Relaxed structures: CdSnO2

In CdSnO2 at 1 GPa, every Sn atom was replaced by Zn, Ge or Pb. Each began in the structure of CdSnO2, and the atoms and the lattice relaxed at 1 GPa within its symmetry.

CdSnO2 (P4mm), at 1 GPa, relaxed in r2SCAN+rVV10 (VASP):
{"group": "P4mm", "cell": {"a": 3.871, "c": 4.325}, "sites": [["Cd", "1b", 0.5, 0.5, 0.7506], ["O", "2c", 0, 0.5, 0.009], ["Sn", "1a", 0, 0, 0.2314]]}

CdSnO2 (P4mm), at 1 GPa, relaxed in vdW-DF-C09 (SIESTA) (doubtful: it relaxed to a cell whose proportions differ from the given one's by over 8%):
{"group": "P4mm", "cell": {"a": 4.006, "c": 4.026}, "sites": [["Cd", "1b", 0.5, 0.5, 0.7569], ["O", "2c", 0, 0.5, 0.9981], ["Sn", "1a", 0, 0, 0.2469]]}

CdZnO2 (P4/mmm), at 1 GPa, relaxed in r2SCAN+rVV10 (VASP):
{"group": "P4/mmm", "cell": {"a": 3.936, "c": 3.061}, "sites": [["Cd", "1d", 0.5, 0.5, 0.5], ["O", "2f", 0, 0.5, 0], ["Zn", "1a", 0, 0, 0]]}

CdZnO2 (P4/mmm), at 1 GPa, relaxed in rev-vdW-DF2 (VASP):
{"group": "P4/mmm", "cell": {"a": 3.969, "c": 3.092}, "sites": [["Cd", "1d", 0.5, 0.5, 0.5], ["O", "2f", 0, 0.5, 0], ["Zn", "1a", 0, 0, 0]]}

CdZnO2 (P4/mmm), at 1 GPa, relaxed in vdW-DF-C09 (SIESTA):
{"group": "P4/mmm", "cell": {"a": 3.947, "c": 3.042}, "sites": [["Cd", "1d", 0.5, 0.5, 0.5], ["O", "2f", 0, 0.5, 0], ["Zn", "1a", 0, 0, 0]]}

CdGeO2 (P4mm), at 1 GPa, relaxed in r2SCAN+rVV10 (VASP):
{"group": "P4mm", "cell": {"a": 3.678, "c": 3.981}, "sites": [["Cd", "1b", 0.5, 0.5, 0.704], ["Ge", "1a", 0, 0, 0.2314], ["O", "2c", 0, 0.5, 0.0323]]}

CdGeO2 (P4mm), at 1 GPa, relaxed in rev-vdW-DF2 (VASP) (doubtful: it relaxed to a cell whose proportions differ from the given one's by over 8%):
{"group": "P4mm", "cell": {"a": 3.821, "c": 3.805}, "sites": [["Cd", "1b", 0.5, 0.5, 0.7109], ["Ge", "1a", 0, 0, 0.2377], ["O", "2c", 0, 0.5, 0.0257]]}

CdPbO2 (P4mm), at 1 GPa, relaxed in r2SCAN+rVV10 (VASP):
{"group": "P4mm", "cell": {"a": 4.218, "c": 3.773}, "sites": [["Cd", "1b", 0.5, 0.5, 0.799], ["O", "2c", 0, 0.5, 0.969], ["Pb", "1a", 0, 0, 0.263]]}

CdPbO2 (P4mm), at 1 GPa, relaxed in rev-vdW-DF2 (VASP):
{"group": "P4mm", "cell": {"a": 4.255, "c": 3.798}, "sites": [["Cd", "1b", 0.5, 0.5, 0.8032], ["O", "2c", 0, 0.5, 0.9667], ["Pb", "1a", 0, 0, 0.2634]]}

CdPbO2 (P4mm), at 1 GPa, relaxed in vdW-DF-C09 (SIESTA):
{"group": "P4mm", "cell": {"a": 4.253, "c": 3.621}, "sites": [["Cd", "1b", 0.5, 0.5, 0.7939], ["O", "2c", 0, 0.5, 0.9602], ["Pb", "1a", 0, 0, 0.2857]]}
